SrPtGa6 (P4/mmm)

SrPtGa6 was derived from SrPtIn6 (P4/mmm) by replacing In by Ga.

How was it computed?
r2SCAN: meta-GGA DFT (VASP), gave the structure
MACE-MPA-0: machine-learned potential, relaxed for itself

Computing times, on virtual CPUs of a shared Intel Xeon server
Method | k-points | One run
r2SCAN (VASP) | 9×9×4 | not given
r2SCAN (GPAW) | 9×9×4 | 2.6 min on 4 CPUs
OFR2 (VASP) | 9×9×4 | not given
MACE-MPA-0 | n/a | under 1 s on 1 CPU
One run is the wall time to compute the 8-atom cell from scratch, at fixed geometry with those k-points, plus any analysis of its bands, orbitals and charges, which differs between methods.

The density of states is a broadened average over interpolated bands, and can be 20% or more from the value at the Fermi level itself.

Where are the atoms?
Tetragonal, P4/mmm (No. 123), with a = 4.377 Å, c = 8.095 Å
Sr 1a (0, 0, 0)
Ga 2h (1/2, 1/2, 0.153), 4i (0, 1/2, 0.331)
Pt 1b (0, 0, 1/2)

What does the calculation predict?
Method | Formation energy (eV/atom) | Volume per atom (Å³) | Bulk modulus (GPa) | Density of states at E_F (states/eV per atom)
r2SCAN | −0.556 | 19.39 | n/a | 0.27
MACE-MPA-0 | −0.507 | 20.32 | 63 | n/a

It has no band gap in r2SCAN.

What is known of its stability?
At 0 K, MACE-MPA-0 finds no imaginary vibration in a supercell of 32 atoms.